Relaxed structures: SrSiO3

In SrSiO3, one Sr atom in 6 (site 3 of 3) was replaced by Na, K or Y. All runs used one cell of 30 atoms, in which the atoms and the lattice relaxed.

Na substituting for Sr (site 3 of 3) in SrSiO3 (P-1), 1 in 6, spin-polarized, relaxed in r2SCAN:
30
Lattice="6.941 -0.0197 -0.1156 1.7133 6.7122 0.1365 0.9386 3.4296 9.1653" pbc="T T T"
Sr 6.601 5.03 0.1
Si 5.511 1.617 0.169
O 2.091 4.223 0.646
O 4.252 5.858 0.753
O 6.225 0.451 1.129
O 4.64 2.526 1.262
O 1.499 1.433 2.366
O 6.301 4.278 2.416
Si 5.235 3.11 2.698
Si 8.738 7.436 2.702
Na 4.555 6.163 3.164
Sr 1.665 3.731 3.305
O 6.071 1.832 3.371
O 4.092 3.614 3.692
O 1.935 6.139 3.697
O 7.573 3.977 5.528
O 5.464 6.439 5.47
O 3.541 8.326 5.801
Sr 7.906 6.392 5.896
Sr 4.973 3.969 5.963
Si 4.332 7.008 6.442
Si 0.857 2.67 6.5
O 3.285 5.829 6.781
O 8.097 8.671 6.854
O 4.947 7.597 7.885
O 3.391 9.677 8.055
O 5.392 4.276 8.405
O 7.555 5.926 8.577
Si 4.12 8.511 9.006
Sr 3.048 5.123 9.162

Na substituting for Sr (site 3 of 3) in SrSiO3 (P-1), 1 in 6, spin-polarized, relaxed in PBEsol:
30
Lattice="6.9242 -0.009 -0.098 1.7197 6.7016 0.133 0.9643 3.4143 9.1343" pbc="T T T"
Sr 6.584 5.038 0.102
Si 5.504 1.628 0.162
O 2.067 4.205 0.657
O 4.251 5.864 0.767
O 6.212 0.454 1.135
O 4.619 2.541 1.255
O 1.504 1.448 2.363
O 6.304 4.295 2.408
Si 5.225 3.129 2.693
Si 8.726 7.443 2.712
Na 4.569 6.169 3.159
Sr 1.67 3.746 3.268
O 6.046 1.848 3.388
O 4.08 3.646 3.691
O 1.939 6.131 3.699
O 7.576 3.968 5.507
O 5.504 6.396 5.467
O 3.572 8.286 5.77
Sr 5.007 3.958 5.944
Sr 7.925 6.364 5.914
Si 4.362 6.974 6.436
Si 0.879 2.647 6.474
O 3.308 5.784 6.765
O 8.097 8.646 6.836
O 1.691 2.957 7.9
O 4.977 7.564 7.882
O 5.406 4.262 8.369
O 7.587 5.927 8.547
Si 4.137 8.488 9
Sr 3.076 5.098 9.136

Na substituting for Sr (site 3 of 3) in SrSiO3 (P-1), 1 in 6, spin-polarized, relaxed in r2SCAN+rVV10:
30
Lattice="6.9022 -0.0324 -0.1376 1.6913 6.673 0.1587 0.8975 3.4479 9.1303" pbc="T T T"
Sr 6.547 4.971 0.103
Si 5.472 1.586 0.154
O 2.071 4.189 0.651
O 4.226 5.819 0.782
O 4.608 2.493 1.252
O 7.889 7.091 1.26
O 1.504 1.428 2.354
O 6.264 4.234 2.414
Si 5.203 3.062 2.697
Si 8.692 7.366 2.694
Na 4.542 6.125 3.148
Sr 1.648 3.692 3.323
O 6.03 1.772 3.359
O 4.058 3.564 3.687
O 1.956 6.082 3.704
O 5.386 6.45 5.429
O 7.466 4.005 5.488
Sr 7.816 6.405 5.835
O 3.472 8.348 5.779
Sr 4.881 3.98 5.944
Si 4.265 7.024 6.409
Si 0.808 2.714 6.477
O 3.218 5.848 6.757
O 7.998 8.651 6.839
O 1.643 3.008 7.887
O 4.891 7.608 7.852
O 5.303 4.263 8.366
O 7.465 5.915 8.514
Si 4.057 8.503 8.985
Sr 2.985 5.134 9.125

K substituting for Sr (site 3 of 3) in SrSiO3 (P-1), 1 in 6, spin-polarized, relaxed in r2SCAN:
30
Lattice="6.9238 -0.1053 -0.0252 1.6264 6.724 0.0721 1.0139 3.3127 9.2801" pbc="T T T"
Sr 2.043 1.701 0.016
Sr 6.481 4.926 0.065
Si 5.419 1.512 0.252
O 1.997 4.277 0.589
O 4.148 5.919 0.697
O 4.506 2.431 1.312
O 7.724 7.081 1.317
O 1.34 1.543 2.364
O 6.223 4.177 2.392
Si 5.128 3.061 2.738
Si 8.521 7.412 2.766
Sr 1.629 3.846 3.207
K 4.897 6.541 3.218
O 5.873 1.761 3.456
O 1.736 6.222 3.698
O 4.014 3.586 3.753
O 7.721 3.684 5.612
O 5.608 6.207 5.741
O 3.623 8.082 5.895
Sr 5.048 3.733 6.04
Sr 8.015 6.117 6.082
Si 1.003 2.487 6.54
Si 4.418 6.802 6.615
O 3.362 5.628 6.926
O 8.124 8.448 6.934
O 1.79 2.837 7.977
O 4.987 7.461 8.041
O 5.413 4.053 8.551
O 7.547 5.694 8.772
Si 4.108 8.431 9.061

K substituting for Sr (site 3 of 3) in SrSiO3 (P-1), 1 in 6, spin-polarized, relaxed in PBEsol:
30
Lattice="6.9104 -0.0786 -0.0169 1.6492 6.712 0.0813 1.0358 3.3179 9.2458" pbc="T T T"
Sr 2.061 1.69 0.019
Sr 6.48 4.956 0.07
Si 5.431 1.543 0.234
O 1.984 4.254 0.612
O 4.161 5.921 0.718
O 4.502 2.456 1.303
O 7.753 7.089 1.32
O 1.365 1.545 2.367
O 6.235 4.207 2.389
Si 5.128 3.088 2.728
Si 8.543 7.424 2.773
Sr 1.636 3.845 3.189
K 4.894 6.517 3.221
O 5.878 1.792 3.466
O 1.767 6.203 3.706
O 4.012 3.62 3.751
O 7.709 3.72 5.588
O 5.644 6.2 5.727
O 3.658 8.079 5.868
Sr 5.078 3.761 6.022
Sr 8.033 6.131 6.092
Si 1.009 2.49 6.516
Si 4.447 6.798 6.607
O 3.384 5.613 6.903
O 8.129 8.458 6.912
O 1.783 2.848 7.961
O 5.018 7.451 8.038
O 5.445 4.083 8.501
O 7.596 5.742 8.742
Si 4.132 8.427 9.065

K substituting for Sr (site 3 of 3) in SrSiO3 (P-1), 1 in 6, spin-polarized, relaxed in r2SCAN+rVV10:
30
Lattice="6.8783 -0.1272 -0.0351 1.5938 6.6873 0.0717 0.9832 3.2968 9.249" pbc="T T T"
Sr 2.013 1.697 0.016
Sr 6.421 4.863 0.057
Si 5.365 1.473 0.245
O 1.974 4.253 0.583
O 4.118 5.893 0.706
O 4.451 2.391 1.301
O 7.643 7.005 1.304
O 1.333 1.537 2.351
O 6.17 4.133 2.372
Si 5.077 3.023 2.729
Si 8.443 7.344 2.751
Sr 1.6 3.821 3.199
K 4.861 6.509 3.201
O 5.819 1.718 3.445
O 3.964 3.545 3.744
O 1.721 6.18 3.693
O 7.639 3.656 5.575
O 5.544 6.165 5.708
O 3.573 8.052 5.867
Sr 4.966 3.688 6.014
Sr 7.935 6.072 6.044
Si 0.979 2.488 6.515
Si 4.364 6.769 6.584
O 3.308 5.599 6.905
O 8.028 8.385 6.907
O 1.772 2.842 7.949
O 4.941 7.432 8.008
O 5.323 3.995 8.516
O 7.452 5.634 8.719
Si 4.051 8.393 9.027

Y substituting for Sr (site 3 of 3) in SrSiO3 (P-1), 1 in 6, spin-polarized, relaxed in r2SCAN:
30
Lattice="6.9552 0.0508 -0.1786 1.7845 6.7296 0.0089 0.8919 3.2912 9.0395" pbc="T T T"
Sr 6.653 5.115 -0.052
Si 5.567 1.707 0.021
O 2.067 4.18 0.539
O 4.24 5.812 0.744
O 6.348 0.592 1.005
O 4.77 2.695 1.104
O 6.275 4.529 2.346
O 1.612 1.351 2.378
Si 8.849 7.558 2.481
Si 5.309 3.238 2.551
Y 4.607 6.17 2.977
O 6.243 2.052 3.235
Sr 1.649 3.729 3.181
O 4.133 3.802 3.504
O 2.111 6.175 3.529
O 5.346 6.245 5.236
O 7.575 3.9 5.373
O 3.573 8.186 5.599
Sr 7.858 6.308 5.695
Sr 4.898 3.769 5.869
Si 4.277 6.852 6.288
Si 0.818 2.522 6.415
O 3.22 5.689 6.613
O 8.141 8.602 6.567
O 4.942 7.443 7.694
O 3.42 9.522 7.848
O 5.359 4.181 8.231
O 7.549 5.86 8.262
Si 4.085 8.335 8.838
Sr 2.984 4.957 8.979

Y substituting for Sr (site 3 of 3) in SrSiO3 (P-1), 1 in 6, spin-polarized, relaxed in PBEsol:
30
Lattice="6.9177 0.0512 -0.1638 1.7757 6.7044 0.0183 0.9061 3.2866 9.0229" pbc="T T T"
Si 5.532 1.696 0.027
Sr 6.612 5.088 -0.041
O 2.039 4.148 0.551
O 4.222 5.793 0.776
O 6.31 0.569 1.015
O 4.719 2.686 1.112
O 1.629 1.348 2.373
O 6.244 4.539 2.355
Si 8.81 7.525 2.503
Si 5.274 3.238 2.559
Y 4.572 6.14 2.991
Sr 1.631 3.713 3.178
O 6.216 2.054 3.257
O 4.095 3.828 3.512
O 2.143 6.134 3.537
O 5.35 6.222 5.215
O 7.531 3.907 5.371
O 3.58 8.171 5.582
Sr 7.843 6.288 5.719
Sr 4.889 3.761 5.865
Si 4.283 6.833 6.282
Si 0.827 2.525 6.404
O 3.222 5.663 6.613
O 8.1 8.57 6.583
O 4.96 7.425 7.693
O 3.426 9.51 7.85
O 5.333 4.159 8.218
O 7.537 5.851 8.256
Si 4.081 8.306 8.841
Sr 2.983 4.941 8.965

Y substituting for Sr (site 3 of 3) in SrSiO3 (P-1), 1 in 6, spin-polarized, relaxed in r2SCAN+rVV10:
30
Lattice="6.9201 0.0415 -0.1785 1.7666 6.6989 0.0059 0.8823 3.2724 9.0084" pbc="T T T"
Sr 6.605 5.08 -0.056
Si 5.538 1.69 0.011
O 2.045 4.156 0.544
O 4.216 5.789 0.749
O 6.318 0.575 0.996
O 4.74 2.682 1.09
O 6.24 4.513 2.343
O 1.61 1.347 2.371
Si 5.273 3.22 2.541
Si 8.794 7.512 2.471
Y 4.586 6.149 2.974
O 6.21 2.039 3.229
Sr 1.631 3.71 3.173
O 4.096 3.787 3.488
O 2.101 6.14 3.518
O 5.321 6.21 5.214
O 7.522 3.874 5.35
O 3.536 8.136 5.569
Sr 7.813 6.27 5.671
Sr 4.862 3.736 5.84
Si 4.249 6.81 6.264
Si 0.805 2.508 6.392
O 8.077 8.547 6.544
O 3.198 5.642 6.585
O 4.913 7.403 7.669
O 3.389 9.479 7.821
O 5.32 4.145 8.194
O 7.509 5.822 8.22
Si 4.052 8.293 8.813
Sr 2.965 4.928 8.945
